CdZn5S3Se3 (Cm)

The starting structure is that of ZnS (P6_3mc), with 1/6 of the Zn replaced by Cd and 1/2 of the S replaced by Se in one ordered arrangement.

Method
PBEsol: plane-wave DFT (VASP), gave the structure
HSE06@PBE: hybrid DFT (GPAW), at the PBEsol geometry
SevenNet-0: machine-learned potential, relaxed for itself

Computing times, on virtual CPUs of a shared server
Method | k-points | One run
PBEsol (VASP) | 7×7×3 | not given
mBJ (VASP) | 7×7×3 | not given
HSE06@PBE (GPAW) | 4×4×2 | 10 min on 8 CPUs
SevenNet-0 | n/a | under 1 s on 1 CPU
One run is the wall time to compute the 12-atom cell from scratch, at fixed geometry with those k-points, plus any analysis of its bands, orbitals and charges, which differs between methods.

The formation energy's elemental references include the S8 molecule.

Structure
The crystal is monoclinic (Cm). Its primitive cell in extended XYZ format, in Å:
12
Lattice="1.0204 -3.7955 0 6.5489 3.7955 0 -2.4494 -0.6585 9.0607" pbc="T T T"
S 3.072 0.826 1.018
S 3.516 -1.09 7.38
S -0.449 -2.156 6.844
Zn 1.05 0.282 2.028
Zn 3.084 -1.206 5.098
Zn 4.794 1.289 2.489
Zn 4.122 1.108 7.953
Zn -0.757 -0.203 5.588
Se 5.132 -0.655 3.901
Se 0.328 -1.947 1.328
Se 1.334 0.359 4.46
Cd 1.351 -1.672 8.542

Cd has 4 S at 2.50 to 2.53 Å.

Stability
At 0 K, SevenNet-0 finds no imaginary vibration in a supercell of 24 atoms.

Properties
Band gap (eV): PBEsol gives 1.37, HSE06@PBE gives 2.51
Formation energy (eV/atom): PBEsol gives −0.699, SevenNet-0 gives −0.729
Volume per atom (Å³): PBEsol gives 21.69, SevenNet-0 gives 22.86
Bulk modulus (GPa): SevenNet-0 gives 60
Harmonic-mean electron mass (m_e): PBEsol gives 0.123
Harmonic-mean hole mass (m_e): PBEsol gives 0.32

In PBEsol the gap is direct; the valence edge is mainly Se p and S p; the conduction edge is mainly Zn s and S s.